Relaxed structures: WCr4Al

In WCr4Al, every W atom was replaced by Mn or Mo. Each began in the structure of WCr4Al, and the atoms and the lattice relaxed within its symmetry.

WCr4Al (F-43m), relaxed in PBEsol (our DFT code):
{"group": "F-43m", "cell": {"a": 6.692}, "sites": [["Al", "4c", 0.25, 0.25, 0.25], ["Cr", "16e", 0.1247, 0.1247, 0.6247], ["W", "4a", 0, 0, 0]]}

WCr4Al (F-43m), relaxed in revTPSS (VASP):
{"group": "F-43m", "cell": {"a": 6.679}, "sites": [["Al", "4c", 0.25, 0.25, 0.25], ["Cr", "16e", 0.1249, 0.1249, 0.6249], ["W", "4a", 0, 0, 0]]}

WCr4Al (F-43m), relaxed in HSE06 (our DFT code):
{"group": "F-43m", "cell": {"a": 6.684}, "sites": [["Al", "4c", 0.25, 0.25, 0.25], ["Cr", "16e", 0.1248, 0.1248, 0.6248], ["W", "4a", 0, 0, 0]]}

MnCr4Al (F-43m), spin-polarized, relaxed in PBEsol (our DFT code):
{"group": "F-43m", "cell": {"a": 6.592}, "sites": [["Al", "4c", 0.25, 0.25, 0.25], ["Cr", "16e", 0.1242, 0.1242, 0.6242], ["Mn", "4a", 0, 0, 0]]}

MoCr4Al (F-43m), relaxed in PBEsol (our DFT code):
{"group": "F-43m", "cell": {"a": 6.691}, "sites": [["Al", "4c", 0.25, 0.25, 0.25], ["Cr", "16e", 0.1247, 0.1247, 0.6247], ["Mo", "4a", 0, 0, 0]]}

MoCr4Al (F-43m), relaxed in revTPSS (VASP):
{"group": "F-43m", "cell": {"a": 6.689}, "sites": [["Al", "4c", 0.25, 0.25, 0.25], ["Cr", "16e", 0.1249, 0.1249, 0.6249], ["Mo", "4a", 0, 0, 0]]}

MoCr4Al (F-43m), relaxed in HSE06 (our DFT code):
{"group": "F-43m", "cell": {"a": 6.681}, "sites": [["Al", "4c", 0.25, 0.25, 0.25], ["Cr", "16e", 0.125, 0.125, 0.625], ["Mo", "4a", 0, 0, 0]]}

MnCr4Al (F-43m), held on the lattice of WCr4Al, spin-polarized, relaxed in r2SCAN (our DFT code):
{"group": "F-43m", "cell": {"a": 6.72}, "sites": [["Al", "4c", 0.25, 0.25, 0.25], ["Cr", "16e", 0.1239, 0.1239, 0.6239], ["Mn", "4a", 0, 0, 0]]}

MnCr4Al (F-43m), held on the lattice of WCr4Al, spin-polarized, relaxed in PBEsol (our DFT code):
{"group": "F-43m", "cell": {"a": 6.692}, "sites": [["Al", "4c", 0.25, 0.25, 0.25], ["Cr", "16e", 0.124, 0.124, 0.624], ["Mn", "4a", 0, 0, 0]]}
